Computed properties of Nb2WMo (Immm)

This crystal was modelled from Ta2WMo (Immm; itself made from Ta by substitution) by replacing Ta by Nb.

PBEsol: plane-wave DFT (VASP), gave the structure
PET-OMat-S: machine-learned potential, relaxed for itself

Computing times, on virtual CPUs of a shared server
Method | k-points | One run
PBEsol (VASP) | 12×12×12 | 3.8 min on 1 CPU
PET-OMat-S | n/a | under 1 s on 1 CPU
One run is the wall time to compute the 4-atom cell from scratch, at fixed geometry with those k-points, plus any analysis of its bands, orbitals and charges, which differs between methods.

The plasma energy is the unscreened one, from the bands' slopes on the Fermi surface, which was sampled on a fine grid of its own, and not on the k-mesh. It is not the plasmon's energy, which is shifted by transitions between bands. Among metals that have been measured, Drude fits to optical data mostly come within 10% of such values for simple and noble metals. They are up to about 40% lower for transition metals and their compounds, and lower still for strongly correlated ones. The mean over directions is a root mean square. Spin-orbit coupling can matter with W: in tests on metals with 5d elements, it lowered the plasma energy by 5% typically and 17% at most. The product ρλ of resistivity and mean free path follows from the Fermi surface alone, which was sampled on a fine grid of its own, and not on the k-mesh. It assumes one mean free path λ for all electrons, and gives neither ρ nor λ by itself. The smaller it is, the less resistivity a thin film's or wire's surfaces add. As a guide to real films it is rough: among metals that have been measured, fits to resistivity against thickness match it for some, and are larger for most, at times tenfold. The mean over directions is a harmonic one. Spin-orbit coupling can matter with W: in tests on W and Pt, it raised ρλ by 10 to 25%.

The crystal is orthorhombic (Immm). Its primitive cell in extended XYZ format, in Å:
4
Lattice="-3.1959 0 0 0 4.5288 0 1.5979 -2.2644 -4.5155" pbc="T T T"
Mo 0 2.264 0
Nb 0 0 -2.271
Nb -1.598 2.264 -2.245
W -1.598 0 0

Method | Formation energy (eV/atom) | Volume per atom (Å³) | Drude plasma energy (mean over directions), in eV | Resistivity times mean free path, ρλ (mean over directions), in 10⁻¹⁶ Ω m²
PBEsol | −0.076 | 16.34 | 7.91 | 6.72
PET-OMat-S | −0.043 | 16.99 | n/a | n/a

It has no band gap in PBEsol, and the states at the Fermi level are mainly Nb d and Mo d.

At 0 K, PBEsol finds no imaginary vibration at the zone centre.